Computed properties of TaNb4TiC3 (Cm)

This crystal was derived from TaNb4VC3 (Cm; itself made from Nb2C by substitution) by replacing V by Ti.

Structure relaxed by r2SCAN in our DFT code. Relaxed separately: PBEsol (our DFT code) and the machine-learned potential SevenNet-0.

Computing times, on virtual CPUs of a shared Intel Xeon server
Method | k-points | One run
r2SCAN (our DFT code) | 9×6×9 | 2 min on 12 CPUs
r2SCAN (VASP) | 9×6×9 | not given
PBEsol (our DFT code) | 9×6×9 | 2.7 min on 4 CPUs
mBEEF (VASP) | 9×6×9 | not given
HSE06 (our DFT code) | 9×6×9 | 26 min on 12 CPUs
SevenNet-0 | n/a | under 1 s on 1 CPU
One run is the wall time to compute the 9-atom cell from scratch, at fixed geometry with those k-points, plus any analysis of its bands, orbitals and charges, which differs between methods.

The formation energy's elemental references include diamond-cubic C. The density of states is a broadened average over interpolated bands, and can be 20% or more from the value at the Fermi level itself.

Monoclinic, Cm (No. 8), with a = 15.973 Å, b = 3.149 Å, c = 4.965 Å, β = 94.2°
C 2a (0.9993, 0, 0.998), 2a (0.6660, 0, 0.004), 2a (0.3345, 0, 0.004)
Ti 2a (0.8952, 0, 0.241)
Nb 2a (0.5602, 0, 0.253), 2a (0.4372, 0, 0.743), 2a (0.2303, 0, 0.255), 2a (0.7719, 0, 0.751)
Ta 2a (0.1054, 0, 0.751)

At 0 K, SevenNet-0 finds no imaginary vibration in a supercell of 72 atoms.

Formation energy (eV/atom): r2SCAN gives −0.667, PBEsol gives −0.600, SevenNet-0 gives −0.593
Volume per atom (Å³): r2SCAN gives 13.84, PBEsol gives 13.55, SevenNet-0 gives 14.11
Bulk modulus (GPa): SevenNet-0 gives 203
Density of states at E_F (states/eV per atom): r2SCAN gives 0.31, PBEsol gives 0.33

It has no band gap in r2SCAN. It has none in HSE06 either.